Relaxed structures: Ru2Ir5Co5

Biaxial strain was applied to Ru2Ir5Co5 in the (0001) plane. Positive strain is tensile. The atoms and the rest of the lattice relaxed, so that the only stress is the imposed one.

Ru2Ir5Co5 (P3m1), spin-polarized, relaxed in r2SCAN (doubtful):
{"group": "P3m1", "cell": {"a": 2.669, "c": 25.159}, "sites": [["Co", "1b", "1/3", "2/3", 0.3704], ["Co", "1b", "1/3", "2/3", 0.5339], ["Co", "1b", "1/3", "2/3", 0.8779], ["Co", "1c", "2/3", "1/3", 0.1289], ["Co", "1c", "2/3", "1/3", 0.296], ["Ir", "1b", "1/3", "2/3", 0.2118], ["Ir", "1b", "1/3", "2/3", 0.7061], ["Ir", "1c", "2/3", "1/3", 0.6162], ["Ir", "1c", "2/3", "1/3", 0.7961], ["Ir", "1c", "2/3", "1/3", 0.9612], ["Ru", "1b", "1/3", "2/3", 0.0479], ["Ru", "1c", "2/3", "1/3", 0.4536]]}

Ru2Ir5Co5 (P3m1), -0.75% biaxial strain in the (0001) plane, spin-polarized, relaxed in PBEsol:
{"group": "P3m1", "cell": {"a": 2.637, "c": 24.843}, "sites": [["Co", "1b", "1/3", "2/3", 0.3713], ["Co", "1b", "1/3", "2/3", 0.5324], ["Co", "1b", "1/3", "2/3", 0.8789], ["Co", "1c", "2/3", "1/3", 0.1296], ["Co", "1c", "2/3", "1/3", 0.2953], ["Ir", "1b", "1/3", "2/3", 0.2123], ["Ir", "1b", "1/3", "2/3", 0.7054], ["Ir", "1c", "2/3", "1/3", 0.6148], ["Ir", "1c", "2/3", "1/3", 0.7962], ["Ir", "1c", "2/3", "1/3", 0.962], ["Ru", "1b", "1/3", "2/3", 0.0496], ["Ru", "1c", "2/3", "1/3", 0.4521]]}

Ru2Ir5Co5 (P3m1), -1.5% biaxial strain in the (0001) plane, spin-polarized, relaxed in PBEsol:
{"group": "P3m1", "cell": {"a": 2.617, "c": 24.974}, "sites": [["Co", "1b", "1/3", "2/3", 0.3713], ["Co", "1b", "1/3", "2/3", 0.5324], ["Co", "1b", "1/3", "2/3", 0.8789], ["Co", "1c", "2/3", "1/3", 0.1295], ["Co", "1c", "2/3", "1/3", 0.2954], ["Ir", "1b", "1/3", "2/3", 0.2123], ["Ir", "1b", "1/3", "2/3", 0.7055], ["Ir", "1c", "2/3", "1/3", 0.6148], ["Ir", "1c", "2/3", "1/3", 0.7963], ["Ir", "1c", "2/3", "1/3", 0.962], ["Ru", "1b", "1/3", "2/3", 0.0495], ["Ru", "1c", "2/3", "1/3", 0.4521]]}

Ru2Ir5Co5 (P3m1), -2.25% biaxial strain in the (0001) plane, spin-polarized, relaxed in PBEsol:
{"group": "P3m1", "cell": {"a": 2.597, "c": 25.113}, "sites": [["Co", "1b", "1/3", "2/3", 0.3713], ["Co", "1b", "1/3", "2/3", 0.5324], ["Co", "1b", "1/3", "2/3", 0.879], ["Co", "1c", "2/3", "1/3", 0.1294], ["Co", "1c", "2/3", "1/3", 0.2954], ["Ir", "1b", "1/3", "2/3", 0.2122], ["Ir", "1b", "1/3", "2/3", 0.7055], ["Ir", "1c", "2/3", "1/3", 0.6148], ["Ir", "1c", "2/3", "1/3", 0.7964], ["Ir", "1c", "2/3", "1/3", 0.9619], ["Ru", "1b", "1/3", "2/3", 0.0495], ["Ru", "1c", "2/3", "1/3", 0.4521]]}

Ru2Ir5Co5 (P3m1), -2.25% biaxial strain in the (0001) plane, spin-polarized, relaxed in r2SCAN (doubtful):
{"group": "P3m1", "cell": {"a": 2.608, "c": 25.549}, "sites": [["Co", "1b", "1/3", "2/3", 0.3704], ["Co", "1b", "1/3", "2/3", 0.5339], ["Co", "1b", "1/3", "2/3", 0.878], ["Co", "1c", "2/3", "1/3", 0.1288], ["Co", "1c", "2/3", "1/3", 0.2958], ["Ir", "1b", "1/3", "2/3", 0.2117], ["Ir", "1b", "1/3", "2/3", 0.7062], ["Ir", "1c", "2/3", "1/3", 0.6161], ["Ir", "1c", "2/3", "1/3", 0.7963], ["Ir", "1c", "2/3", "1/3", 0.9612], ["Ru", "1b", "1/3", "2/3", 0.0479], ["Ru", "1c", "2/3", "1/3", 0.4536]]}

Ru2Ir5Co5 (P3m1), -2.25% biaxial strain in the (0001) plane, other dimensions held, spin-polarized, relaxed in PBEsol:
{"group": "P3m1", "cell": {"a": 2.597, "c": 24.717}, "sites": [["Co", "1b", "1/3", "2/3", 0.371], ["Co", "1b", "1/3", "2/3", 0.5318], ["Co", "1b", "1/3", "2/3", 0.8791], ["Co", "1c", "2/3", "1/3", 0.13], ["Co", "1c", "2/3", "1/3", 0.2955], ["Ir", "1b", "1/3", "2/3", 0.2127], ["Ir", "1b", "1/3", "2/3", 0.7053], ["Ir", "1c", "2/3", "1/3", 0.6143], ["Ir", "1c", "2/3", "1/3", 0.7965], ["Ir", "1c", "2/3", "1/3", 0.9622], ["Ru", "1b", "1/3", "2/3", 0.0501], ["Ru", "1c", "2/3", "1/3", 0.4516]]}
